Ge5Te6 (R-3m)

The starting structure is a calculated one, made by putting other elements into a structure from the Materials Project or the Crystallography Open Database and relaxing it with the learned potential PET-OMat.

The geometry is from r2SCAN+rVV10 (VASP, 500 eV cutoff) under symmetry constraints. Single-point runs followed with TASK (VASP) and optB88-vdW (VASP). Values from rev-vdW-DF2 (Quantum ESPRESSO) follow a separate relaxation.

Computing times, on virtual CPUs of a shared AMD EPYC server
Method | k-points | One run
r2SCAN+rVV10 (VASP) | 9×9×9 | not given
rev-vdW-DF2 (Quantum ESPRESSO) | 9×9×9 | 2.6 min on 16 CPUs
optB88-vdW (VASP) | 9×9×9 | not given
rSCAN (VASP) | 9×9×9 | not given
TASK (VASP) | 9×9×9 | not given
One run is the wall time to compute the 11-atom cell from scratch, at fixed geometry with those k-points, plus any analysis of its bands, orbitals and charges, which differs between methods.

TASK is a meta-GGA for band gaps, whose exchange depends strongly on the kinetic energy density, with LDA correlation. The density of states is a broadened average over interpolated bands, and can be 20% or more from the value at the Fermi level itself.

Formation energy (eV/atom): r2SCAN+rVV10 gives −0.036, rev-vdW-DF2 gives −0.083
Volume per atom (Å³): r2SCAN+rVV10 gives 26.97, rev-vdW-DF2 gives 27.29
Density of states within 0.4 eV of E_F (states/eV per atom): r2SCAN+rVV10 gives 0.45, rev-vdW-DF2 gives 0.52, TASK gives 0.41, optB88-vdW gives 0.50

It has no band gap in r2SCAN+rVV10, and the states at the Fermi level are mainly Te p and Ge s.

The crystal is trigonal (R-3m). Its primitive cell in fractional coordinates:
a, b, c = 4.078, 4.078, 20.728 Å; α, β, γ = 90°, 95.65°, 120°
Ge 0 0 0
Ge 0.551 0.2755 0.8265
Ge 0.449 0.7245 0.1735
Ge 0.9019 0.4509 0.3528
Ge 0.0981 0.5491 0.6472
Te 0.1669 0.0834 0.2504
Te 0.8331 0.9166 0.7496
Te 0.3836 0.1918 0.5753
Te 0.6164 0.8082 0.4247
Te 0.7219 0.361 0.0829
Te 0.2781 0.639 0.9171